Relaxed structures: RhPtNiAl3

In RhPtNiAl3, one Ni atom in 4 was replaced by Ag or Au. All runs used one cell of 24 atoms, in which the atoms and the lattice relaxed.

RhPtNiAl3 (C2), relaxed in PBEsol (VASP):
{"group": "C2", "cell": {"a": 4.225, "b": 12.663, "c": 2.944, "beta": 90.09}, "sites": [["Al", "2a", 0, 0.1612, 0], ["Al", "2a", 0, 0.4963, 0], ["Al", "2a", 0, 0.8431, 0], ["Ni", "2b", 0, 0.0017, 0.5], ["Pt", "2b", 0, 0.667, 0.5], ["Rh", "2b", 0, 0.3307, 0.5]]}

Ag substituting for Ni in RhPtNiAl3 (C2), 1 in 4, relaxed in PBEsol (VASP):
24
Lattice="-5.9812 4.241 0 -5.9788 -4.2376 0 2.9906 -2.1205 6.3618" pbc="T T T"
Ni -9.027 -0.005 0.022
Ni -5.98 0.002 0.027
Ni -2.933 0.008 0.022
Pt -5.941 -2.105 2.099
Pt -2.989 -2.119 2.119
Al -7.48 -0.007 2.063
Al -4.48 0.01 2.063
Pt -6.019 2.108 2.099
Pt -2.991 2.121 2.124
Al -4.442 -4.245 2.15
Al -1.537 0.007 2.15
Rh -2.972 -4.233 4.239
Rh -5.98 0.002 4.218
Rh -3.007 -0.004 4.239
Rh 0 0 4.214
Al -7.415 -2.117 4.26
Al -4.545 2.12 4.26
Al -4.481 -2.12 4.353
Al -1.498 -2.118 4.353
Al -4.526 -4.14 6.32
Al -1.437 -4.138 6.314
Al -4.542 -0.1 6.314
Al -1.453 -0.098 6.32
Ag -2.991 2.121 6.359

Au substituting for Ni in RhPtNiAl3 (C2), 1 in 4, relaxed in PBEsol (VASP):
24
Lattice="-5.9029 4.269 0 -5.9012 -4.2666 0 2.9515 -2.1345 6.4091" pbc="T T T"
Ni -8.918 -0.003 0.016
Ni -5.902 0.001 0.024
Ni -2.886 0.005 0.016
Pt -2.951 -2.133 2.12
Al -7.389 -0.007 2.072
Al -4.415 0.01 2.072
Pt -2.951 2.135 2.141
Al -4.398 -4.272 2.157
Pt -5.867 -2.093 2.153
Al -1.504 0.005 2.157
Pt -5.937 2.095 2.153
Rh -2.941 -4.242 4.249
Rh -2.961 -0.024 4.249
Rh 0 0 4.243
Al -7.327 -2.131 4.295
Rh -5.902 0.001 4.267
Al -4.477 2.133 4.295
Al -4.426 -2.134 4.395
Al -1.475 -2.133 4.395
Al -4.461 -4.165 6.365
Al -1.431 -4.163 6.361
Al -4.47 -0.104 6.361
Al -1.44 -0.102 6.365
Au -2.951 2.135 6.397
